Relaxed structures from a DFT study of Y on Si's site in SiC (F-43m)

They can include metastable forms and reference structures, such as a clean host or a free molecule. Learned potentials proposed many of the starting structures, and made any amorphous part.

A periodic cell (C36Si35Y, net moment 1 μB), relaxed in HSE06:
72
Lattice="0 -4.3567 8.7134 8.7134 0 4.3567 -4.3567 8.7134 0" pbc="T T T"
C -1.073 3.255 1.091
C 1.254 1.223 1.247
Si 2.217 0.011 2.21
Si 0.046 2.204 2.217
Si -2.172 4.354 2.186
Si 2.187 4.363 2.193
Si 0.003 6.526 2.182
C 1.102 -1.096 3.271
C -1.075 1.093 3.251
C 3.31 1.087 3.306
C 1.108 3.297 3.301
C -1.08 5.438 3.273
C 3.265 5.455 3.279
C 1.1 7.62 3.282
Si 0.018 0.019 4.328
Si -2.163 2.171 4.348
Si 4.374 -0.001 4.376
Si 2.196 2.181 4.368
Si 6.458 2.264 4.375
Si 0.009 4.349 4.365
Si 4.341 4.384 4.372
Si -2.168 6.53 4.357
Si 2.157 6.497 4.4
C 3.276 -1.097 5.45
C 1.103 1.081 5.444
C -1.059 3.247 5.415
C 5.467 1.083 5.457
C 3.276 3.27 5.458
C -3.264 5.429 5.452
C 1.061 5.414 5.465
C 5.456 5.439 5.456
C 3.14 7.47 5.602
Si 0.022 -2.1 6.445
Si 2.189 -0.007 6.533
Si 0.009 2.162 6.532
Si 4.362 2.179 6.544
Si -2.144 4.313 6.51
Si -0.007 6.521 6.541
Si 6.524 -0.032 6.573
Si 2.177 4.347 6.55
Si 4.35 6.504 6.568
C -3.117 3.111 7.494
C 1.102 -1.113 7.628
C 5.407 -1.097 7.638
C -1.052 1.049 7.626
C 3.268 1.088 7.624
C 1.087 3.254 7.629
C 5.455 3.26 7.629
C -1.104 5.433 7.62
C 3.272 5.407 7.662
Si 2.223 -2.163 8.745
Si 6.524 -2.18 8.691
Si 0.02 -0.017 8.713
Si 4.358 0 8.712
Si -2.148 2.144 8.702
Si 2.177 2.167 8.718
Si -0.027 4.339 8.695
Si 4.359 4.335 8.727
C 7.61 -1.049 9.748
C 5.395 -3.253 9.761
C 3.288 -1.049 9.807
C 1.094 1.08 9.809
C 5.454 1.071 9.761
C -1.084 3.255 9.808
C 3.273 3.252 9.821
Si 2.093 4.334 10.811
Si 4.338 -2.164 10.892
Si 6.538 0.021 10.876
Si 4.39 2.137 10.877
C 7.327 -2.973 11.679
C 5.408 -1.039 11.964
Y 8.626 -4.26 12.983

A periodic cell (C36Si35Y, charge +1, net moment 2 μB), relaxed in DD-RSH-CAM:
72
Lattice="0 -4.3567 8.7134 8.7134 0 4.3567 -4.3567 8.7134 0" pbc="T T T"
C -1.098 3.264 1.088
C 1.339 1.341 1.356
Si -0.033 2.247 2.247
Si -2.193 4.353 2.188
Si 2.174 4.376 2.188
Si -0.002 6.53 2.189
Si 2.245 -0.019 2.263
C 1.082 -1.09 3.269
C -1.095 1.092 3.254
C 3.305 1.106 3.309
C 1.107 3.298 3.297
C -1.099 5.443 3.268
C 3.251 5.46 3.28
C 1.078 7.625 3.271
Si -0.005 0.015 4.342
Si 6.492 2.205 4.341
Si 4.373 -0.002 4.38
Si 2.188 2.186 4.377
Si 0 4.37 4.357
Si 4.337 4.372 4.36
Si -2.186 6.534 4.357
Si 2.15 6.533 4.382
C 3.26 -1.094 5.444
C 1.091 1.085 5.438
C -1.063 3.242 5.403
C -3.284 5.438 5.446
C 5.445 1.093 5.456
C 3.263 3.278 5.456
C 1.061 5.431 5.456
C 5.437 5.444 5.453
C 3.16 7.518 5.559
Si -2.122 4.364 6.447
Si 4.346 -2.177 6.528
Si -0.038 -2.145 6.491
Si 2.176 -0.001 6.525
Si 6.511 -0.017 6.546
Si 0.01 2.165 6.527
Si 4.348 2.18 6.537
Si 2.168 4.356 6.544
Si 4.328 6.512 6.564
C -3.022 2.995 7.369
C 1.087 -1.107 7.619
C 5.411 -1.099 7.631
C -1.054 1.044 7.611
C 3.251 1.09 7.621
C 1.072 3.261 7.622
C 5.436 3.262 7.628
C -1.12 5.432 7.619
C 3.256 5.417 7.653
Si 6.515 -2.182 8.706
Si 2.248 -2.104 8.697
Si 0.015 -0.024 8.721
Si 4.352 0.004 8.692
Si -2.116 2.09 8.735
Si 2.161 2.176 8.71
Si 6.529 2.174 8.697
Si 4.342 4.339 8.721
Y -4.187 4.388 8.672
Si -0.019 4.351 8.699
C 5.397 -3.268 9.77
C 7.612 -1.062 9.76
C 3.291 -1.044 9.82
C 1.079 1.086 9.805
C 5.453 1.065 9.766
C -1.104 3.264 9.8
C 3.249 3.261 9.811
Si 4.315 2.108 10.827
Si 4.363 -2.165 10.896
Si 6.531 -0.007 10.881
Si 2.127 4.374 10.866
C 7.462 -3.128 11.836
C 5.415 -1.05 11.983

A periodic cell (C36Si35Y, charge -1), relaxed in DD-RSH-CAM:
72
Lattice="0 -4.3567 8.7134 8.7134 0 4.3567 -4.3567 8.7134 0" pbc="T T T"
C -1.081 3.265 1.083
C 1.277 1.266 1.27
Si 2.221 0.029 2.216
Si 0.039 2.221 2.207
Si -2.176 4.357 2.175
Si 2.185 4.371 2.189
Si -0.001 6.54 2.18
C -1.076 1.098 3.242
C 1.093 -1.086 3.263
C 3.313 1.096 3.312
C 1.1 3.311 3.301
C -1.088 5.445 3.266
C 3.258 5.464 3.278
C 1.093 7.628 3.275
Si 0.006 0.021 4.329
Si -2.167 2.171 4.34
Si 6.502 2.221 4.323
Si 4.38 0.004 4.377
Si 2.19 2.189 4.363
Si 0.001 4.356 4.361
Si 4.339 4.384 4.358
Si -2.18 6.534 4.356
Si 2.14 6.506 4.395
C 3.269 -1.091 5.445
C 1.098 1.09 5.441
C -1.063 3.25 5.403
C -3.274 5.436 5.443
C 5.445 5.447 5.447
C 5.465 1.09 5.454
C 3.271 3.274 5.454
C 1.047 5.416 5.463
C 3.099 7.445 5.625
Si -0.028 -2.14 6.487
Si 2.179 -0.005 6.532
Si 0.003 2.168 6.528
Si 4.361 2.179 6.535
Si -2.154 4.319 6.494
Si 2.171 4.352 6.545
Si -0.017 6.526 6.541
Si 6.511 -0.03 6.569
Si 4.333 6.499 6.574
C -3.094 3.087 7.453
C 1.1 -1.108 7.622
C 5.401 -1.099 7.641
C -1.048 1.045 7.62
C 3.262 1.092 7.621
C 1.082 3.259 7.624
C 5.449 3.263 7.622
C -1.115 5.433 7.614
C 3.266 5.401 7.666
Si 6.521 -2.18 8.706
Si 2.219 -2.149 8.741
Si 0.021 -0.02 8.709
Si 4.354 -0.001 8.708
Si -2.144 2.14 8.686
Si 2.175 2.178 8.719
Si 4.353 4.332 8.732
Si -0.029 4.353 8.693
C 7.623 -1.049 9.748
C 5.394 -3.268 9.76
C 3.292 -1.042 9.808
C 1.089 1.088 9.807
C 5.453 1.063 9.751
C -1.094 3.265 9.799
C 3.268 3.253 9.821
Si 4.354 -2.163 10.891
Si 6.536 0.006 10.875
Si 4.389 2.136 10.865
Si 2.135 4.386 10.853
C 7.439 -3.081 11.788
C 5.408 -1.039 11.98
Y 8.708 -4.348 13.065

A periodic cell (C36Si35Y, net moment 1 μB), relaxed in DD-RSH-CAM:
72
Lattice="0 -4.3567 8.7134 8.7134 0 4.3567 -4.3567 8.7134 0" pbc="T T T"
C -1.072 3.255 1.091
C 1.254 1.223 1.247
Si 2.217 0.011 2.21
Si 0.046 2.204 2.217
Si -2.172 4.354 2.186
Si 2.187 4.363 2.193
Si 0.003 6.527 2.182
C 1.101 -1.096 3.271
C -1.075 1.093 3.251
C 3.309 1.087 3.306
C 1.107 3.297 3.301
C -1.08 5.438 3.273
C 3.266 5.455 3.279
C 1.1 7.62 3.283
Si 0.018 0.019 4.328
Si -2.163 2.171 4.348
Si 4.374 -0.001 4.376
Si 2.196 2.181 4.368
Si 6.458 2.264 4.376
Si 0.009 4.349 4.365
Si 4.341 4.384 4.372
Si -2.168 6.53 4.357
Si 2.157 6.497 4.4
C 3.276 -1.098 5.45
C 1.103 1.082 5.444
C -1.06 3.247 5.415
C 5.467 1.083 5.457
C 3.276 3.27 5.458
C -3.264 5.428 5.451
C 1.061 5.414 5.465
C 5.456 5.439 5.455
C 3.141 7.471 5.601
Si 0.022 -2.1 6.446
Si 2.189 -0.007 6.533
Si 0.009 2.163 6.532
Si 4.362 2.179 6.545
Si -2.144 4.313 6.51
Si -0.007 6.521 6.542
Si 6.524 -0.033 6.574
Si 2.178 4.347 6.55
Si 4.35 6.504 6.568
C -3.118 3.112 7.495
C 1.102 -1.113 7.629
C 5.407 -1.098 7.638
C -1.052 1.049 7.626
C 3.268 1.087 7.625
C 1.087 3.254 7.629
C 5.455 3.26 7.629
C -1.104 5.432 7.62
C 3.273 5.407 7.661
Si 2.223 -2.163 8.745
Si 6.524 -2.18 8.691
Si 0.02 -0.017 8.713
Si 4.358 0 8.712
Si -2.148 2.144 8.701
Si 2.177 2.167 8.718
Si -0.027 4.34 8.695
Si 4.358 4.335 8.727
C 7.61 -1.049 9.749
C 5.396 -3.253 9.761
C 3.288 -1.049 9.807
C 1.094 1.08 9.809
C 5.454 1.071 9.761
C -1.085 3.256 9.808
C 3.274 3.252 9.821
Si 2.093 4.333 10.811
Si 4.339 -2.165 10.892
Si 6.538 0.021 10.877
Si 4.39 2.137 10.878
C 7.327 -2.973 11.679
C 5.408 -1.039 11.964
Y 8.625 -4.259 12.982

A periodic cell (C36Si35Y, charge +1, atomic moments summing to 1.4 μB), relaxed in r2SCAN:
72
Lattice="0 -4.3567 8.7134 8.7134 0 4.3567 -4.3567 8.7134 0" pbc="T T T"
C -1.096 3.266 1.088
C 1.338 1.343 1.352
Si -0.031 2.243 2.24
Si -2.192 4.354 2.185
Si 2.174 4.377 2.187
Si -0.003 6.529 2.187
Si 2.242 -0.016 2.258
C 1.086 -1.093 3.267
C -1.093 1.093 3.253
C 3.305 1.105 3.309
C 1.103 3.299 3.296
C -1.101 5.444 3.268
C 3.252 5.46 3.279
C 1.076 7.623 3.269
Si -0.003 0.013 4.339
Si 6.499 2.201 4.34
Si 4.375 -0.003 4.38
Si 2.188 2.19 4.373
Si -0.003 4.371 4.357
Si 4.338 4.37 4.36
Si -2.182 6.535 4.36
Si 2.148 6.53 4.381
C 3.262 -1.091 5.447
C 1.093 1.085 5.434
C -1.064 3.241 5.402
C -3.281 5.438 5.444
C 5.444 1.096 5.456
C 3.261 3.279 5.457
C 1.059 5.431 5.456
C 5.436 5.445 5.451
C 3.147 7.508 5.567
Si -0.036 -2.152 6.496
Si 4.347 -2.176 6.531
Si 2.177 0.003 6.526
Si 6.51 -0.016 6.545
Si 0.011 2.164 6.524
Si 4.35 2.184 6.537
Si -2.126 4.361 6.453
Si 2.165 4.356 6.546
Si 4.326 6.511 6.563
C -3.024 2.998 7.369
C 1.088 -1.103 7.616
C 5.411 -1.095 7.634
C -1.055 1.043 7.606
C 3.255 1.093 7.62
C 1.07 3.26 7.623
C 5.437 3.267 7.629
C -1.119 5.434 7.619
C 3.255 5.418 7.654
Si 6.514 -2.183 8.707
Si 2.241 -2.105 8.698
Si 0.014 -0.023 8.718
Si 4.351 0.006 8.694
Si -2.12 2.091 8.728
Si 2.161 2.175 8.71
Si 6.53 2.174 8.693
Si 4.34 4.34 8.723
Y -4.2 4.385 8.685
Si -0.018 4.354 8.701
C 5.399 -3.268 9.776
C 7.618 -1.066 9.758
C 3.29 -1.044 9.819
C 1.078 1.086 9.804
C 5.456 1.065 9.766
C -1.106 3.263 9.798
C 3.25 3.258 9.812
Si 4.321 2.111 10.831
Si 4.362 -2.163 10.897
Si 6.532 -0.013 10.877
Si 2.133 4.373 10.871
C 7.468 -3.131 11.839
C 5.418 -1.052 11.984
